Relaxed structures: AlN

Films of AlN with (110) faces were cut to different thicknesses. Each has the bulk's composition, and bare surfaces. The in-plane lattice was held at the bulk's, and all atoms relaxed.

The (110) surface of AlN (F-43m), 4.7 Å film, relaxed in PBE (GPAW):
6
Lattice="4.4113 0 0 0 3.1193 0 0 0 16.1121" pbc="T T F"
N 3.233 0 6.492
Al 2.344 1.56 6.663
Al 4.355 0 8.056
N 1.032 1.56 8.056
Al 2.344 1.56 9.449
N 3.233 0 9.62
